Relaxed structures: W2C

In W2C, every W atom was replaced by Cr, Mo or Ta. Each began in the structure of W2C, and the atoms and the lattice relaxed within its symmetry.

Cr2C (P-31m), relaxed in PBE (VASP):
{"group": "P-31m", "cell": {"a": 4.844, "c": 4.363}, "sites": [["C", "1a", 0, 0, 0], ["C", "2d", "1/3", "2/3", 0.5], ["Cr", "6k", 0, 0.3384, 0.2449]]}

Mo2C (P-31m), relaxed in PBE (VASP):
{"group": "P-31m", "cell": {"a": 5.229, "c": 4.774}, "sites": [["C", "1a", 0, 0, 0], ["C", "2d", "1/3", "2/3", 0.5], ["Mo", "6k", 0, 0.333, 0.2488]]}

Ta2C (P-31m), relaxed in PBE (VASP):
{"group": "P-31m", "cell": {"a": 5.423, "c": 4.933}, "sites": [["C", "1a", 0, 0, 0], ["C", "2d", "1/3", "2/3", 0.5], ["Ta", "6k", 0, 0.3373, 0.248]]}

Ta2C (P-31m), held on the lattice of W2C, relaxed in PBE (VASP):
{"group": "P-31m", "cell": {"a": 5.253, "c": 4.769}, "sites": [["C", "1a", 0, 0, 0], ["C", "2d", "1/3", "2/3", 0.5], ["Ta", "6k", 0, 0.3373, 0.2463]]}
